Monoclinic LaLuCu2O4 from first principles

This crystal was derived from LaYCu2O4 (C2/m; itself made from LaCuO2 by substitution) by replacing Y by Lu.

Method
We optimised the atoms and lattice with plane-wave PBE in VASP, keeping the symmetry. For comparison we relaxed it with the machine-learned potential SevenNet-0.

Computing times, on virtual CPUs of a shared server
Method | k-points | One run
PBE (VASP) | 7×7×4 | 2.5 min on 6 CPUs
SevenNet-0 | n/a | under 1 s on 1 CPU
One run is the wall time to compute the 8-atom cell from scratch, at fixed geometry with those k-points, plus any analysis of its bands, orbitals and charges, which differs between methods.

PBE (VASP): With the Lu_3 pseudopotential, Lu's bonds to O and F come out up to about 1% shorter than in all-electron runs with the same functional, and volumes up to 4% smaller.

Properties
Property | PBE | SevenNet-0
Band gap (eV) | 2.50 | n/a
Formation energy (eV/atom) | −2.385 | −2.402
Volume per atom (Å³) | 16.44 | 16.45
Bulk modulus (GPa) | n/a | 103
Harmonic-mean electron mass (m_e) | 0.716 | n/a
Harmonic-mean hole mass (m_e) | 2.30 | n/a

In PBE the gap is indirect; the valence edge is mainly Cu d and O p.

Stability
At 0 K, SevenNet-0 finds no imaginary vibration in a supercell of 64 atoms.

Structure
The crystal is monoclinic (C2/m). Its primitive cell in extended XYZ format, in Å:
8
Lattice="5.7997 -1.815 0.0828 5.7997 1.815 0.0828 -1.2071 0 6.2298" pbc="T T T"
O 6.022 0 4.303
O 4.37 0 2.092
O 0.78 0 1.384
O 9.613 0 5.011
Cu 7.825 0 4.595
Cu 2.567 0 1.8
Lu -0.604 0 3.115
La 5.8 0 0.083

La has 6 O at 2.41 to 2.47 Å; Lu has 6 O at 2.22 to 2.28 Å.